Relaxed structures: BaTiO3

Biaxial strain was applied to BaTiO3 in the (001) plane. Positive strain is tensile. The atoms and the rest of the lattice relaxed, so that the only stress is the imposed one.

BaTiO3 (Amm2), -1% biaxial strain in the (001) plane, relaxed in PBE (ABINIT):
{"group": "Amm2", "cell": {"a": 3.932, "b": 5.716, "c": 5.85}, "sites": [["Ba", "2a", 0, 0, 0.9904], ["O", "2a", 0, 0, 0.466], ["O", "4e", 0.5, 0.2427, 0.7153], ["Ti", "2b", 0.5, 0, 0.506]]}

BaTiO3 (Amm2), -2% biaxial strain in the (001) plane, relaxed in PBE (ABINIT):
{"group": "Amm2", "cell": {"a": 3.893, "b": 5.658, "c": 5.884}, "sites": [["Ba", "2a", 0, 0, 0.9903], ["O", "2a", 0, 0, 0.4649], ["O", "4e", 0.5, 0.2435, 0.7159], ["Ti", "2b", 0.5, 0, 0.506]]}

BaTiO3 (Amm2), -3% biaxial strain in the (001) plane, relaxed in PBE (ABINIT):
{"group": "Amm2", "cell": {"a": 3.853, "b": 5.601, "c": 5.924}, "sites": [["Ba", "2a", 0, 0, 0.9905], ["O", "2a", 0, 0, 0.4633], ["O", "4e", 0.5, 0.2439, 0.7164], ["Ti", "2b", 0.5, 0, 0.5064]]}

BaTiO3 (Amm2), -3% biaxial strain in the (001) plane, other dimensions held, relaxed in PBE (ABINIT):
{"group": "Amm2", "cell": {"a": 3.853, "b": 5.601, "c": 5.82}, "sites": [["Ba", "2a", 0, 0, 0.9879], ["O", "2a", 0, 0, 0.4656], ["O", "4e", 0.5, 0.2449, 0.7185], ["Ti", "2b", 0.5, 0, 0.5025]]}
